Computed properties of Sr2La2CoW2O12 (R-3m)

The starting structure is a calculated one from the Open Quantum Materials Database.

Method
r2SCAN: meta-GGA DFT (VASP), gave the structure
HSE06: hybrid DFT (VASP), at the r2SCAN geometry
PBEsol: plane-wave DFT (VASP), relaxed for itself

Computing times, on virtual CPUs of a shared Intel Xeon server
Method | k-points | One run
r2SCAN (VASP) | 7×7×7 | not given
r2SCAN (GPAW) | 7×7×7 | 64 min on 8 CPUs
PBEsol (VASP) | 7×7×7 | not given
HSE06 (VASP) | 4×4×4 | not given
PBEsol+DMFT (w2dynamics) | 8×8×8 | not given
One run is the wall time to compute the 19-atom cell from scratch, at fixed geometry with those k-points, plus any analysis of its bands, orbitals and charges, which differs between methods. DMFT's k-points and times are for primitive cells, which can have fewer atoms, and one run covers its bands and all the iterations of its loop.

A machine-learned potential finds that this structure, once disturbed, distorts and gains at least 51 meV per atom. Spin-orbit coupling is left out of the properties listed below, though the crystal holds W. The density of states is a broadened average over interpolated bands, and can be 20% or more from the value at the Fermi level itself. The spins were started parallel, and another order may lie lower.

Properties
Property | r2SCAN | HSE06 | PBEsol
Band gap (eV) | 0.89 | 0.96 | 0.00
Formation energy (eV/atom) | −2.932 | n/a | −2.708
Spin moment per atom (μB) | 0.16 | 0.05 | 0.16
Volume per atom (Å³) | 12.69 | n/a | 12.39
Density of states within 0.4 eV of E_F (states/eV per atom) | n/a | n/a | 0.19

In r2SCAN the valence edge is mainly Co d; the conduction edge is mainly Co d and W d. Dynamical mean-field theory (PBEsol+DMFT in w2dynamics; U = 8.1 eV and J = 0.88 eV on Co d; a static U of 8 eV on O p; no 4f states) describes the paramagnet at 600 K. Such results depend on U and J, and a gap is typically 0.6 eV off. The paramagnet is an insulator, whose states are 71% Co d just below the gap and 3% just above. It has a gap of about 2.1 eV and unscreened d moments of up to 2.8 μB.

Stability
At 0 K, the machine-learned potential PET-OMat-S finds it unstable, with imaginary vibration at the zone centre (down to 185i cm⁻¹).

Structure
{"space_group": "R-3m (No. 166, hexagonal axes)", "abc_angstrom": [5.581, 5.581, 26.82], "angles": [90, 90, 120], "sites": [["O", "18h", 0.1764, 0.3529, 0.0403], ["O", "18h", 0.5023, 0.0045, 0.1213], ["Co", "3a", 0, 0, 0], ["Sr", "6c", 0, 0, 0.1354], ["La", "6c", 0, 0, 0.2921], ["W", "6c", 0, 0, 0.4218]]}